Relaxed structures: C2H5N11O2

Hydrostatic pressure was applied to C2H5N11O2. The atoms and the lattice relaxed at each pressure.

C2H5N11O2 (P-1), relaxed in HSE06+D3 (VASP):
{"group": "P-1", "cell": {"a": 7.215, "b": 7.227, "c": 8.787, "alpha": 67.93, "beta": 86.08, "gamma": 80.76}, "sites": [["C", "2i", 0.0362, 0.2818, 0.8356], ["C", "2i", 0.4372, 0.1474, 0.3027], ["H", "2i", 0.0016, 0.7493, 0.44], ["H", "2i", 0.1049, 0.9517, 0.1369], ["H", "2i", 0.1992, 0.8557, 0.3873], ["H", "2i", 0.2089, 0.6066, 0.4194], ["H", "2i", 0.3372, 0.5497, 0.7878], ["N", "2i", 0.1003, 0.22, 0.9901], ["N", "2i", 0.1014, 0.801, 0.2045], ["N", "2i", 0.1196, 0.4316, 0.7322], ["N", "2i", 0.1279, 0.7479, 0.374], ["N", "2i", 0.2212, 0.216, 0.4505], ["N", "2i", 0.228, 0.3334, 0.9825], ["N", "2i", 0.2355, 0.4559, 0.8316], ["N", "2i", 0.2865, 0.08, 0.3858], ["N", "2i", 0.3294, 0.3576, 0.4071], ["N", "2i", 0.4447, 0.9542, 0.788], ["N", "2i", 0.4685, 0.3171, 0.3137], ["O", "2i", 0.3024, 0.8841, 0.8498], ["O", "2i", 0.4948, 0.1045, 0.7949]]}

C2H5N11O2 (P-1), relaxed in rVV10 (our DFT code):
{"group": "P-1", "cell": {"a": 7.127, "b": 7.253, "c": 8.72, "alpha": 68.25, "beta": 86.48, "gamma": 79.47}, "sites": [["C", "2i", 0.0283, 0.2857, 0.8394], ["C", "2i", 0.445, 0.1443, 0.3002], ["H", "2i", 0.0018, 0.7505, 0.4397], ["H", "2i", 0.1085, 0.9497, 0.1367], ["H", "2i", 0.2055, 0.8536, 0.3911], ["H", "2i", 0.2169, 0.6011, 0.4256], ["H", "2i", 0.3291, 0.5566, 0.7927], ["N", "2i", 0.0935, 0.2241, 0.9974], ["N", "2i", 0.11, 0.4366, 0.7343], ["N", "2i", 0.1112, 0.7965, 0.2026], ["N", "2i", 0.1337, 0.7455, 0.3774], ["N", "2i", 0.2212, 0.3395, 0.9919], ["N", "2i", 0.2266, 0.4631, 0.8372], ["N", "2i", 0.2298, 0.2107, 0.4579], ["N", "2i", 0.2938, 0.0766, 0.3861], ["N", "2i", 0.3409, 0.3523, 0.4147], ["N", "2i", 0.4378, 0.9561, 0.7966], ["N", "2i", 0.4792, 0.3119, 0.315], ["O", "2i", 0.2938, 0.8852, 0.8616], ["O", "2i", 0.4886, 0.1067, 0.8057]]}

C2H5N11O2 (P-1), relaxed in r2SCAN+D3(BJ) (our DFT code):
{"group": "P-1", "cell": {"a": 7.075, "b": 7.219, "c": 8.725, "alpha": 68.22, "beta": 86.64, "gamma": 79.51}, "sites": [["C", "2i", 0.0301, 0.2848, 0.8379], ["C", "2i", 0.4438, 0.144, 0.3014], ["H", "2i", 0.0017, 0.751, 0.4379], ["H", "2i", 0.1086, 0.9488, 0.1375], ["H", "2i", 0.2054, 0.8521, 0.3903], ["H", "2i", 0.2151, 0.6012, 0.4241], ["H", "2i", 0.3295, 0.5554, 0.7911], ["N", "2i", 0.096, 0.224, 0.9944], ["N", "2i", 0.1096, 0.7969, 0.2036], ["N", "2i", 0.1116, 0.4347, 0.7335], ["N", "2i", 0.1329, 0.7454, 0.3762], ["N", "2i", 0.2233, 0.3391, 0.9879], ["N", "2i", 0.2282, 0.4613, 0.8351], ["N", "2i", 0.2301, 0.2095, 0.4578], ["N", "2i", 0.2929, 0.0767, 0.3862], ["N", "2i", 0.3405, 0.3498, 0.4156], ["N", "2i", 0.4397, 0.9553, 0.7953], ["N", "2i", 0.4782, 0.3106, 0.3166], ["O", "2i", 0.2968, 0.8855, 0.8586], ["O", "2i", 0.4913, 0.1033, 0.8051]]}

C2H5N11O2 (P-1), relaxed in r2SCAN+D3(BJ)-ATM (our DFT code):
{"group": "P-1", "cell": {"a": 7.078, "b": 7.245, "c": 8.785, "alpha": 68.01, "beta": 86.65, "gamma": 79.6}, "sites": [["C", "2i", 0.0316, 0.283, 0.8368], ["C", "2i", 0.4428, 0.1454, 0.302], ["H", "2i", 0.0016, 0.7522, 0.4371], ["H", "2i", 0.1087, 0.9492, 0.1376], ["H", "2i", 0.2057, 0.8521, 0.3894], ["H", "2i", 0.2141, 0.602, 0.4235], ["H", "2i", 0.3323, 0.5521, 0.7896], ["N", "2i", 0.098, 0.2217, 0.9923], ["N", "2i", 0.1089, 0.7977, 0.204], ["N", "2i", 0.1135, 0.4325, 0.7327], ["N", "2i", 0.1326, 0.7461, 0.3756], ["N", "2i", 0.2261, 0.3358, 0.9855], ["N", "2i", 0.2287, 0.2095, 0.4572], ["N", "2i", 0.2309, 0.458, 0.8335], ["N", "2i", 0.2921, 0.0772, 0.3866], ["N", "2i", 0.3383, 0.3504, 0.4148], ["N", "2i", 0.4403, 0.9532, 0.7937], ["N", "2i", 0.4762, 0.3121, 0.3166], ["O", "2i", 0.2975, 0.8832, 0.8564], ["O", "2i", 0.4917, 0.1009, 0.8031]]}

C2H5N11O2 (P-1), at 1.5 GPa, relaxed in HSE06+D3 (VASP):
{"group": "P-1", "cell": {"a": 6.965, "b": 7.101, "c": 8.567, "alpha": 68.5, "beta": 87.18, "gamma": 79.03}, "sites": [["C", "2i", 0.0267, 0.2878, 0.8386], ["C", "2i", 0.4449, 0.1459, 0.3], ["H", "2i", 0.0013, 0.7498, 0.4414], ["H", "2i", 0.1098, 0.9508, 0.1375], ["H", "2i", 0.2034, 0.8588, 0.3942], ["H", "2i", 0.2226, 0.603, 0.4297], ["H", "2i", 0.3276, 0.5612, 0.7925], ["N", "2i", 0.0934, 0.2284, 0.9976], ["N", "2i", 0.1083, 0.4387, 0.7339], ["N", "2i", 0.1111, 0.7974, 0.2057], ["N", "2i", 0.1346, 0.7475, 0.3796], ["N", "2i", 0.2205, 0.3453, 0.9915], ["N", "2i", 0.2253, 0.4668, 0.8372], ["N", "2i", 0.2331, 0.2136, 0.4602], ["N", "2i", 0.2925, 0.0807, 0.3855], ["N", "2i", 0.3464, 0.3516, 0.4201], ["N", "2i", 0.4396, 0.9543, 0.7993], ["N", "2i", 0.4828, 0.3115, 0.3187], ["O", "2i", 0.2971, 0.8825, 0.8649], ["O", "2i", 0.4909, 0.1049, 0.8086]]}

C2H5N11O2 (P-1), at 1.5 GPa, relaxed in rVV10 (our DFT code):
{"group": "P-1", "cell": {"a": 6.908, "b": 7.139, "c": 8.53, "alpha": 68.92, "beta": 87.57, "gamma": 77.98}, "sites": [["C", "2i", 0.021, 0.2899, 0.841], ["C", "2i", 0.4494, 0.1462, 0.2985], ["H", "2i", 0.0019, 0.7512, 0.441], ["H", "2i", 0.1152, 0.9482, 0.1369], ["H", "2i", 0.2078, 0.8595, 0.3969], ["H", "2i", 0.2309, 0.6003, 0.4351], ["H", "2i", 0.3225, 0.5648, 0.795], ["N", "2i", 0.0898, 0.2302, 0.0026], ["N", "2i", 0.101, 0.4414, 0.7347], ["N", "2i", 0.12, 0.7935, 0.2045], ["N", "2i", 0.14, 0.7467, 0.3825], ["N", "2i", 0.2175, 0.3484, 0.998], ["N", "2i", 0.2196, 0.4708, 0.8406], ["N", "2i", 0.2382, 0.212, 0.4664], ["N", "2i", 0.2957, 0.0817, 0.385], ["N", "2i", 0.3554, 0.3486, 0.4284], ["N", "2i", 0.4353, 0.9537, 0.8048], ["N", "2i", 0.4913, 0.3085, 0.3219], ["O", "2i", 0.2909, 0.8816, 0.8726], ["O", "2i", 0.4868, 0.1051, 0.8156]]}

C2H5N11O2 (P-1), at 1.5 GPa, relaxed in r2SCAN+D3(BJ) (our DFT code):
{"group": "P-1", "cell": {"a": 6.832, "b": 7.104, "c": 8.533, "alpha": 68.97, "beta": 87.75, "gamma": 77.81}, "sites": [["C", "2i", 0.0223, 0.2894, 0.8396], ["C", "2i", 0.4488, 0.1464, 0.2991], ["H", "2i", 0.0016, 0.7529, 0.4388], ["H", "2i", 0.1159, 0.9467, 0.1376], ["H", "2i", 0.2089, 0.8582, 0.396], ["H", "2i", 0.23, 0.6003, 0.4341], ["H", "2i", 0.3226, 0.564, 0.7936], ["N", "2i", 0.0921, 0.2308, 0.9996], ["N", "2i", 0.1019, 0.44, 0.734], ["N", "2i", 0.1194, 0.7934, 0.2055], ["N", "2i", 0.14, 0.7469, 0.3813], ["N", "2i", 0.2194, 0.3487, 0.9942], ["N", "2i", 0.2208, 0.4695, 0.8386], ["N", "2i", 0.2394, 0.2099, 0.4672], ["N", "2i", 0.2956, 0.0815, 0.3852], ["N", "2i", 0.3558, 0.3455, 0.4299], ["N", "2i", 0.437, 0.9515, 0.8051], ["N", "2i", 0.4905, 0.3075, 0.3234], ["O", "2i", 0.2943, 0.8795, 0.8722], ["O", "2i", 0.4887, 0.1006, 0.8164]]}

C2H5N11O2 (P-1), at 1.5 GPa, relaxed in r2SCAN+D3(BJ)-ATM (our DFT code):
{"group": "P-1", "cell": {"a": 6.865, "b": 7.112, "c": 8.529, "alpha": 68.94, "beta": 87.58, "gamma": 78.04}, "sites": [["C", "2i", 0.023, 0.2892, 0.8399], ["C", "2i", 0.4487, 0.145, 0.2994], ["H", "2i", 0.0016, 0.7524, 0.4393], ["H", "2i", 0.1152, 0.9467, 0.1376], ["H", "2i", 0.2088, 0.8566, 0.3959], ["H", "2i", 0.2279, 0.5995, 0.4332], ["H", "2i", 0.3231, 0.5636, 0.7939], ["N", "2i", 0.0921, 0.2303, 0.9999], ["N", "2i", 0.1029, 0.4399, 0.7342], ["N", "2i", 0.1182, 0.7935, 0.2051], ["N", "2i", 0.1391, 0.7461, 0.381], ["N", "2i", 0.2193, 0.3481, 0.9945], ["N", "2i", 0.2213, 0.4691, 0.8389], ["N", "2i", 0.2382, 0.2097, 0.466], ["N", "2i", 0.2956, 0.0801, 0.3854], ["N", "2i", 0.3539, 0.3459, 0.428], ["N", "2i", 0.4366, 0.9536, 0.804], ["N", "2i", 0.4894, 0.3072, 0.3225], ["O", "2i", 0.2937, 0.8822, 0.8705], ["O", "2i", 0.4887, 0.1024, 0.8152]]}

C2H5N11O2 (P-1), at 3 GPa, relaxed in HSE06+D3 (VASP):
{"group": "P-1", "cell": {"a": 6.807, "b": 7.014, "c": 8.425, "alpha": 69.14, "beta": 88.04, "gamma": 78.02}, "sites": [["C", "2i", 0.0218, 0.29, 0.84], ["C", "2i", 0.4482, 0.1484, 0.2994], ["H", "2i", 0.0009, 0.751, 0.4418], ["H", "2i", 0.115, 0.9502, 0.1374], ["H", "2i", 0.2042, 0.8648, 0.3981], ["H", "2i", 0.2326, 0.604, 0.4365], ["H", "2i", 0.3242, 0.5657, 0.7941], ["N", "2i", 0.092, 0.2317, 0.0014], ["N", "2i", 0.1022, 0.4414, 0.7345], ["N", "2i", 0.1176, 0.7958, 0.2068], ["N", "2i", 0.1388, 0.7497, 0.383], ["N", "2i", 0.2199, 0.3501, 0.9959], ["N", "2i", 0.2217, 0.4709, 0.8397], ["N", "2i", 0.2387, 0.2161, 0.4665], ["N", "2i", 0.2937, 0.0856, 0.3851], ["N", "2i", 0.3565, 0.3506, 0.4302], ["N", "2i", 0.4371, 0.9518, 0.8041], ["N", "2i", 0.4913, 0.3105, 0.3243], ["O", "2i", 0.2939, 0.8794, 0.8709], ["O", "2i", 0.4887, 0.1032, 0.8148]]}

C2H5N11O2 (P-1), at 3 GPa, relaxed in rVV10 (our DFT code):
{"group": "P-1", "cell": {"a": 6.75, "b": 7.06, "c": 8.423, "alpha": 69.47, "beta": 88.38, "gamma": 76.89}, "sites": [["C", "2i", 0.0168, 0.2921, 0.8418], ["C", "2i", 0.4512, 0.1501, 0.2983], ["H", "2i", 0.001, 0.7534, 0.4399], ["H", "2i", 0.1215, 0.9464, 0.1359], ["H", "2i", 0.2075, 0.8671, 0.3989], ["H", "2i", 0.2411, 0.6026, 0.4416], ["H", "2i", 0.3204, 0.5686, 0.7944], ["N", "2i", 0.09, 0.2333, 0.005], ["N", "2i", 0.0954, 0.4437, 0.7343], ["N", "2i", 0.127, 0.7911, 0.2053], ["N", "2i", 0.144, 0.7499, 0.3848], ["N", "2i", 0.2175, 0.4743, 0.8411], ["N", "2i", 0.2187, 0.3528, 0.0002], ["N", "2i", 0.2424, 0.2149, 0.4725], ["N", "2i", 0.2949, 0.088, 0.3843], ["N", "2i", 0.3647, 0.3471, 0.4389], ["N", "2i", 0.4339, 0.9498, 0.8085], ["N", "2i", 0.4989, 0.3078, 0.3283], ["O", "2i", 0.2886, 0.8775, 0.8771], ["O", "2i", 0.4855, 0.102, 0.8205]]}

C2H5N11O2 (P-1), at 3 GPa, relaxed in r2SCAN+D3(BJ) (our DFT code):
{"group": "P-1", "cell": {"a": 6.679, "b": 7.021, "c": 8.409, "alpha": 69.59, "beta": 88.49, "gamma": 76.74}, "sites": [["C", "2i", 0.0178, 0.2918, 0.8405], ["C", "2i", 0.4507, 0.1501, 0.2987], ["H", "2i", 0.0011, 0.7545, 0.4385], ["H", "2i", 0.1219, 0.9452, 0.1369], ["H", "2i", 0.2091, 0.8653, 0.3986], ["H", "2i", 0.2406, 0.602, 0.4405], ["H", "2i", 0.3201, 0.5682, 0.7936], ["N", "2i", 0.0917, 0.234, 0.0024], ["N", "2i", 0.0961, 0.4426, 0.7338], ["N", "2i", 0.1262, 0.7912, 0.2064], ["N", "2i", 0.1443, 0.7496, 0.384], ["N", "2i", 0.2181, 0.4733, 0.8396], ["N", "2i", 0.2199, 0.3533, 0.997], ["N", "2i", 0.2439, 0.2126, 0.4735], ["N", "2i", 0.295, 0.0877, 0.3845], ["N", "2i", 0.3654, 0.344, 0.4406], ["N", "2i", 0.4353, 0.9482, 0.809], ["N", "2i", 0.4985, 0.3067, 0.3296], ["O", "2i", 0.2916, 0.8761, 0.8769], ["O", "2i", 0.4871, 0.0982, 0.8215]]}

C2H5N11O2 (P-1), at 3 GPa, relaxed in r2SCAN+D3(BJ)-ATM (our DFT code):
{"group": "P-1", "cell": {"a": 6.694, "b": 7.033, "c": 8.423, "alpha": 69.48, "beta": 88.35, "gamma": 76.82}, "sites": [["C", "2i", 0.0181, 0.2917, 0.8405], ["C", "2i", 0.4504, 0.1494, 0.2987], ["H", "2i", 0.0012, 0.7545, 0.4385], ["H", "2i", 0.1216, 0.945, 0.1367], ["H", "2i", 0.2095, 0.8641, 0.398], ["H", "2i", 0.2395, 0.6014, 0.4397], ["H", "2i", 0.3203, 0.5678, 0.7934], ["N", "2i", 0.0916, 0.2338, 0.0022], ["N", "2i", 0.0966, 0.4425, 0.7338], ["N", "2i", 0.1256, 0.7911, 0.2061], ["N", "2i", 0.144, 0.7491, 0.3835], ["N", "2i", 0.2183, 0.473, 0.8394], ["N", "2i", 0.2197, 0.3529, 0.9966], ["N", "2i", 0.2432, 0.2121, 0.4729], ["N", "2i", 0.295, 0.0866, 0.3847], ["N", "2i", 0.3639, 0.344, 0.4392], ["N", "2i", 0.4354, 0.9489, 0.8086], ["N", "2i", 0.4974, 0.3066, 0.3287], ["O", "2i", 0.2918, 0.8769, 0.8764], ["O", "2i", 0.4875, 0.0986, 0.8208]]}

C2H5N11O2 (P-1), at 4.5 GPa, relaxed in HSE06+D3 (VASP):
{"group": "P-1", "cell": {"a": 6.67, "b": 6.947, "c": 8.36, "alpha": 69.39, "beta": 88.57, "gamma": 76.92}, "sites": [["C", "2i", 0.0178, 0.2922, 0.8404], ["C", "2i", 0.4493, 0.1521, 0.2986], ["H", "2i", 0.001, 0.2459, 0.5603], ["H", "2i", 0.1211, 0.9481, 0.136], ["H", "2i", 0.2036, 0.8712, 0.3988], ["H", "2i", 0.2401, 0.6053, 0.4423], ["H", "2i", 0.3232, 0.5679, 0.7928], ["N", "2i", 0.0915, 0.2343, 0.0029], ["N", "2i", 0.0975, 0.4435, 0.7338], ["N", "2i", 0.1241, 0.7932, 0.2074], ["N", "2i", 0.1415, 0.7525, 0.3843], ["N", "2i", 0.2199, 0.4735, 0.8396], ["N", "2i", 0.2205, 0.3533, 0.997], ["N", "2i", 0.2425, 0.217, 0.4721], ["N", "2i", 0.2934, 0.0901, 0.3847], ["N", "2i", 0.3637, 0.3488, 0.4388], ["N", "2i", 0.436, 0.9477, 0.808], ["N", "2i", 0.4968, 0.3105, 0.3287], ["O", "2i", 0.2928, 0.8739, 0.8762], ["O", "2i", 0.4869, 0.1002, 0.8191]]}

C2H5N11O2 (P-1), at 4.5 GPa, relaxed in rVV10 (our DFT code):
{"group": "P-1", "cell": {"a": 6.631, "b": 6.99, "c": 8.358, "alpha": 69.84, "beta": 88.85, "gamma": 75.87}, "sites": [["C", "2i", 0.0132, 0.2943, 0.8426], ["C", "2i", 0.4515, 0.1542, 0.298], ["H", "2i", 0.001, 0.2432, 0.563], ["H", "2i", 0.1274, 0.9444, 0.1339], ["H", "2i", 0.2058, 0.8747, 0.3983], ["H", "2i", 0.2481, 0.6053, 0.4462], ["H", "2i", 0.3197, 0.5709, 0.7926], ["N", "2i", 0.0905, 0.2358, 0.0064], ["N", "2i", 0.0911, 0.4457, 0.7338], ["N", "2i", 0.1332, 0.7885, 0.2052], ["N", "2i", 0.1462, 0.7535, 0.385], ["N", "2i", 0.2165, 0.4767, 0.8406], ["N", "2i", 0.2205, 0.356, 0.0008], ["N", "2i", 0.2453, 0.2167, 0.4779], ["N", "2i", 0.2935, 0.0935, 0.3838], ["N", "2i", 0.3714, 0.3456, 0.448], ["N", "2i", 0.433, 0.9463, 0.8108], ["N", "2i", 0.496, 0.6922, 0.6664], ["O", "2i", 0.2861, 0.8744, 0.8791], ["O", "2i", 0.4846, 0.0991, 0.824]]}

C2H5N11O2 (P-1), at 4.5 GPa, relaxed in r2SCAN+D3(BJ) (our DFT code):
{"group": "P-1", "cell": {"a": 6.568, "b": 6.949, "c": 8.327, "alpha": 70.01, "beta": 88.89, "gamma": 75.78}, "sites": [["C", "2i", 0.0142, 0.2944, 0.842], ["C", "2i", 0.451, 0.154, 0.2987], ["H", "2i", 0.0009, 0.2421, 0.5648], ["H", "2i", 0.1285, 0.9422, 0.1339], ["H", "2i", 0.207, 0.8735, 0.3971], ["H", "2i", 0.2475, 0.6053, 0.4446], ["H", "2i", 0.3202, 0.5703, 0.7914], ["N", "2i", 0.0918, 0.4448, 0.7336], ["N", "2i", 0.0925, 0.237, 0.0046], ["N", "2i", 0.1328, 0.7879, 0.2053], ["N", "2i", 0.1465, 0.7534, 0.3835], ["N", "2i", 0.2176, 0.4758, 0.8393], ["N", "2i", 0.2222, 0.3566, 0.998], ["N", "2i", 0.2463, 0.215, 0.479], ["N", "2i", 0.2934, 0.0932, 0.3844], ["N", "2i", 0.3717, 0.3432, 0.4495], ["N", "2i", 0.4341, 0.9455, 0.8108], ["N", "2i", 0.4965, 0.6932, 0.6651], ["O", "2i", 0.2879, 0.8749, 0.8776], ["O", "2i", 0.4867, 0.0956, 0.8248]]}

C2H5N11O2 (P-1), at 4.5 GPa, relaxed in r2SCAN+D3(BJ)-ATM (our DFT code):
{"group": "P-1", "cell": {"a": 6.585, "b": 6.963, "c": 8.327, "alpha": 69.94, "beta": 88.82, "gamma": 75.99}, "sites": [["C", "2i", 0.015, 0.2939, 0.8417], ["C", "2i", 0.4511, 0.1525, 0.2987], ["H", "2i", 0.0001, 0.2434, 0.5632], ["H", "2i", 0.1268, 0.9431, 0.1347], ["H", "2i", 0.2082, 0.871, 0.3982], ["H", "2i", 0.2467, 0.6037, 0.4441], ["H", "2i", 0.3199, 0.5706, 0.7922], ["N", "2i", 0.0923, 0.2365, 0.0047], ["N", "2i", 0.0927, 0.4447, 0.7336], ["N", "2i", 0.1312, 0.7887, 0.2056], ["N", "2i", 0.1465, 0.752, 0.3842], ["N", "2i", 0.2176, 0.4758, 0.8397], ["N", "2i", 0.2216, 0.3564, 0.9984], ["N", "2i", 0.2456, 0.2143, 0.4779], ["N", "2i", 0.2936, 0.0916, 0.3844], ["N", "2i", 0.3703, 0.343, 0.4475], ["N", "2i", 0.434, 0.9471, 0.8105], ["N", "2i", 0.4974, 0.6938, 0.6663], ["O", "2i", 0.2882, 0.8763, 0.8774], ["O", "2i", 0.4868, 0.097, 0.8242]]}
